Tetragonal ScZr2HgN from first principles

This crystal was derived from ScZr2ZnN (P4/mmm) by replacing Zn by Hg.

r2SCAN: meta-GGA DFT (our DFT code), gave the structure
HSE06: hybrid DFT (our DFT code), relaxed for itself
PBEsol: plane-wave DFT (our DFT code), relaxed for itself
RPA@r2SCAN: random-phase approximation (VASP), at the r2SCAN geometry

Computing times, on virtual CPUs of a shared AMD EPYC server
Method | k-points | One run
r2SCAN (our DFT code) | 8×8×8 | 32 s on 1 CPU
r2SCAN (VASP) | 8×8×8 | not given
PBEsol (our DFT code) | 8×8×8 | 25 s on 1 CPU
r2SCAN+D3(BJ)+SOC (our DFT code) | 8×8×8 | 54 s on 1 CPU
HSE06 (our DFT code) | 7×7×7 | 26 s on 4 CPUs
RPA@r2SCAN (VASP) | n/a | not given
One run is the wall time to compute the 5-atom cell from scratch, at fixed geometry with those k-points, plus any analysis of its bands, orbitals and charges, which differs between methods. The RPA's time for a cell covers about twenty starts of its program, on the primitive cell and several k-meshes, which count as one run.

The RPA's numerical error is about 5 meV per atom in a crystal with a clear gap and 15 in one without, or at times three times that, so it doesn't resolve smaller differences. HSE06 tends to make a metal's bands too wide and its moments too large, so a GGA is often nearer to measurement. The density of states is a broadened average over interpolated bands, and can be 20% or more from the value at the Fermi level itself.

The crystal is tetragonal (P4/mmm). Its primitive cell in extended XYZ format, in Å:
5
Lattice="4.4752 0 0 0 4.4752 0 0 0 4.4336" pbc="T T T"
N 0 0 2.217
Sc 0 0 0
Hg 2.238 2.238 0
Zr 0 2.238 2.217
Zr 2.238 0 2.217

At 0 K, r2SCAN finds no imaginary vibration at the zone centre.

Property | Method and value
Formation energy (eV/atom) | r2SCAN gives −1.056, HSE06 gives −1.027, PBEsol gives −1.074, RPA@r2SCAN gives −0.979
Volume per atom (Å³) | r2SCAN gives 17.76, HSE06 gives 17.64, PBEsol gives 17.33
Bulk modulus (GPa) | HSE06 gives 147, PBEsol gives 148
Density of states at E_F (states/eV per atom) | r2SCAN gives 0.55, HSE06 gives 0.42, PBEsol gives 0.57
Shear modulus (GPa) | HSE06 gives 91, PBEsol gives 84
Debye temperature from elasticity (K) | HSE06 gives 420, PBEsol gives 403

It has no band gap in r2SCAN, and the states at the Fermi level are mainly Zr d and Sc d. It has none in HSE06 either.